Relaxed structures: Al4ZrC4

In Al4ZrC4, every Zr atom was replaced by Ti or Hf. Each began in the structure of Al4ZrC4, and the atoms and the lattice relaxed within its symmetry.

Al4TiC4 (P-3m1), held on the lattice of Al4ZrC4, relaxed in PBE (VASP):
{"group": "P-3m1", "cell": {"a": 3.352, "c": 22.088}, "sites": [["Al", "2c", 0, 0, 0.1553], ["Al", "2c", 0, 0, 0.3474], ["Al", "2d", "1/3", "2/3", 0.5467], ["Al", "2d", "1/3", "2/3", 0.7398], ["C", "1a", 0, 0, 0], ["C", "1b", 0, 0, 0.5], ["C", "2c", 0, 0, 0.2456], ["C", "2d", "1/3", "2/3", 0.6358], ["C", "2d", "1/3", "2/3", 0.8857], ["Ti", "2d", "1/3", "2/3", 0.0554]]}
